Relaxed structures: MgRh4Zn2Ge

In MgRh4Zn2Ge, one Zn atom in 8 (site 2 of 2) was replaced by Ni, Ga or Au. All runs used one cell of 32 atoms, in which the atoms and the lattice relaxed.

MgRh4Zn2Ge (P4/mmm), relaxed in r2SCAN+rVV10:
{"group": "P4/mmm", "cell": {"a": 4.231, "c": 6.021}, "sites": [["Ge", "1d", 0.5, 0.5, 0.5], ["Mg", "1a", 0, 0, 0], ["Rh", "4i", 0, 0.5, 0.2609], ["Zn", "1b", 0, 0, 0.5], ["Zn", "1c", 0.5, 0.5, 0]]}

Ni substituting for Zn (site 2 of 2) in MgRh4Zn2Ge (P4/mmm), 1 in 8, spin-polarized, relaxed in r2SCAN:
{"group": "I4/mmm", "cell": {"a": 8.482, "c": 12.067}, "sites": [["Ge", "4d", 0, 0.5, 0.25], ["Ge", "4e", 0, 0, 0.2487], ["Mg", "8h", 0.2496, 0.2496, 0], ["Ni", "2a", 0, 0, 0], ["Rh", "16n", 0, 0.2478, 0.1295], ["Rh", "16n", 0, 0.2504, 0.369], ["Zn", "2b", 0, 0, 0.5], ["Zn", "4c", 0, 0.5, 0], ["Zn", "8f", 0.25, 0.25, 0.25]]}

Ni substituting for Zn (site 2 of 2) in MgRh4Zn2Ge (P4/mmm), 1 in 8, spin-polarized, relaxed in PBEsol:
{"group": "I4/mmm", "cell": {"a": 8.45, "c": 12.025}, "sites": [["Ge", "4d", 0, 0.5, 0.25], ["Ge", "4e", 0, 0, 0.2487], ["Mg", "8h", 0.2493, 0.2493, 0], ["Ni", "2a", 0, 0, 0], ["Rh", "16n", 0, 0.2474, 0.1297], ["Rh", "16n", 0, 0.2504, 0.3691], ["Zn", "2b", 0, 0, 0.5], ["Zn", "4c", 0, 0.5, 0], ["Zn", "8f", 0.25, 0.25, 0.25]]}

Ni substituting for Zn (site 2 of 2) in MgRh4Zn2Ge (P4/mmm), 1 in 8, spin-polarized, relaxed in r2SCAN+rVV10:
{"group": "I4/mmm", "cell": {"a": 8.454, "c": 12.021}, "sites": [["Ge", "4d", 0, 0.5, 0.25], ["Ge", "4e", 0, 0, 0.2512], ["Mg", "8h", 0.2496, 0.2496, 0.5], ["Ni", "2b", 0, 0, 0.5], ["Rh", "16n", 0, 0.2478, 0.3706], ["Rh", "16n", 0, 0.2504, 0.1307], ["Zn", "2a", 0, 0, 0], ["Zn", "4c", 0, 0.5, 0], ["Zn", "8f", 0.25, 0.25, 0.25]]}

Ga substituting for Zn (site 2 of 2) in MgRh4Zn2Ge (P4/mmm), 1 in 8, relaxed in r2SCAN:
{"group": "I4/mmm", "cell": {"a": 8.497, "c": 12.076}, "sites": [["Ga", "2b", 0, 0, 0.5], ["Ge", "4d", 0, 0.5, 0.25], ["Ge", "4e", 0, 0, 0.2473], ["Mg", "8h", 0.2481, 0.2481, 0], ["Rh", "16n", 0, 0.2473, 0.3708], ["Rh", "16n", 0, 0.2515, 0.1315], ["Zn", "2a", 0, 0, 0], ["Zn", "4c", 0, 0.5, 0], ["Zn", "8f", 0.25, 0.25, 0.25]]}

Ga substituting for Zn (site 2 of 2) in MgRh4Zn2Ge (P4/mmm), 1 in 8, relaxed in PBEsol:
{"group": "I4/mmm", "cell": {"a": 8.468, "c": 12.039}, "sites": [["Ga", "2b", 0, 0, 0.5], ["Ge", "4d", 0, 0.5, 0.25], ["Ge", "4e", 0, 0, 0.2475], ["Mg", "8h", 0.248, 0.248, 0], ["Rh", "16n", 0, 0.2474, 0.3707], ["Rh", "16n", 0, 0.2514, 0.1316], ["Zn", "2a", 0, 0, 0], ["Zn", "4c", 0, 0.5, 0], ["Zn", "8f", 0.25, 0.25, 0.25]]}

Ga substituting for Zn (site 2 of 2) in MgRh4Zn2Ge (P4/mmm), 1 in 8, relaxed in r2SCAN+rVV10:
{"group": "I4/mmm", "cell": {"a": 8.469, "c": 12.032}, "sites": [["Ga", "2b", 0, 0, 0.5], ["Ge", "4d", 0, 0.5, 0.25], ["Ge", "4e", 0, 0, 0.2474], ["Mg", "8h", 0.2481, 0.2481, 0], ["Rh", "16n", 0, 0.2474, 0.3709], ["Rh", "16n", 0, 0.2514, 0.1313], ["Zn", "2a", 0, 0, 0], ["Zn", "4c", 0, 0.5, 0], ["Zn", "8f", 0.25, 0.25, 0.25]]}

Au substituting for Zn (site 2 of 2) in MgRh4Zn2Ge (P4/mmm), 1 in 8, relaxed in r2SCAN:
{"group": "I4/mmm", "cell": {"a": 8.492, "c": 12.262}, "sites": [["Au", "2b", 0, 0, 0.5], ["Ge", "4d", 0, 0.5, 0.25], ["Ge", "4e", 0, 0, 0.2465], ["Mg", "8h", 0.2467, 0.2467, 0.5], ["Rh", "16n", 0, 0.249, 0.1285], ["Rh", "16n", 0, 0.254, 0.3634], ["Zn", "2a", 0, 0, 0], ["Zn", "4c", 0, 0.5, 0], ["Zn", "8f", 0.25, 0.25, 0.25]]}

Au substituting for Zn (site 2 of 2) in MgRh4Zn2Ge (P4/mmm), 1 in 8, relaxed in PBEsol:
{"group": "I4/mmm", "cell": {"a": 8.46, "c": 12.22}, "sites": [["Au", "2b", 0, 0, 0.5], ["Ge", "4d", 0, 0.5, 0.25], ["Ge", "4e", 0, 0, 0.2469], ["Mg", "8h", 0.2468, 0.2468, 0.5], ["Rh", "16n", 0, 0.2492, 0.1287], ["Rh", "16n", 0, 0.2536, 0.3637], ["Zn", "2a", 0, 0, 0], ["Zn", "4c", 0, 0.5, 0], ["Zn", "8f", 0.25, 0.25, 0.25]]}

Au substituting for Zn (site 2 of 2) in MgRh4Zn2Ge (P4/mmm), 1 in 8, relaxed in r2SCAN+rVV10:
{"group": "I4/mmm", "cell": {"a": 8.465, "c": 12.211}, "sites": [["Au", "2b", 0, 0, 0.5], ["Ge", "4d", 0, 0.5, 0.25], ["Ge", "4e", 0, 0, 0.2467], ["Mg", "8h", 0.2468, 0.2468, 0.5], ["Rh", "16n", 0, 0.249, 0.1284], ["Rh", "16n", 0, 0.254, 0.3638], ["Zn", "2a", 0, 0, 0], ["Zn", "4c", 0, 0.5, 0], ["Zn", "8f", 0.25, 0.25, 0.25]]}
